Cubic LiCaHgAl from first principles

LiCaHgAl was derived from LiCaAgAl (F-43m; itself made from LiCa2Ga by substitution) by replacing Ag by Hg.

How was it computed?
PBEsol: plane-wave DFT (Quantum ESPRESSO), gave the structure
SevenNet-l3i5: machine-learned potential, relaxed for itself
PBE: plane-wave DFT (VASP), relaxed for itself

Computing times, on virtual CPUs of a shared server
Method | k-points | One run
PBEsol (Quantum ESPRESSO) | 9×9×9 | 71 s on 1 CPU
PBE (VASP) | 9×9×9 | not given
revTPSS (VASP) | 9×9×9 | not given
SevenNet-l3i5 | n/a | under 1 s on 1 CPU
One run is the wall time to compute the 4-atom cell from scratch, at fixed geometry with those k-points, plus any analysis of its bands, orbitals and charges, which differs between methods.

The density of states is a broadened average over interpolated bands, and can be 20% or more from the value at the Fermi level itself. The Fermi velocity is from interpolated bands, which at times puts it 10 to 20% too low.

Where are the atoms?
data_LiCaHgAl
_symmetry_space_group_name_H-M 'F-43m'
_symmetry_Int_Tables_number 216
_cell_length_a 6.786
_cell_length_b 6.786
_cell_length_c 6.786
_cell_angle_alpha 90
_cell_angle_beta 90
_cell_angle_gamma 90
loop_
_atom_site_label
_atom_site_fract_x
_atom_site_fract_y
_atom_site_fract_z
Li1 0 0 0
Al1 0 0 0.5
Ca1 0.25 0.25 0.75
Hg1 0.25 0.25 0.25

What is known of its stability?
At 0 K, SevenNet-l3i5 finds it unstable, with imaginary vibration in a supercell of 32 atoms (down to 68i cm⁻¹).

What does the calculation predict?
Property | PBEsol | SevenNet-l3i5 | PBE
Formation energy (eV/atom) | −0.320 | −0.257 | −0.262
Volume per atom (Å³) | 19.53 | 21.16 | 20.59
Bulk modulus (GPa) | n/a | 42 | n/a
Density of states at E_F (states/eV per atom) | 0.18 | n/a | 0.20
Mean Fermi velocity (10⁵ m/s) | 5.0 | n/a | 5.0

It has no band gap in PBEsol.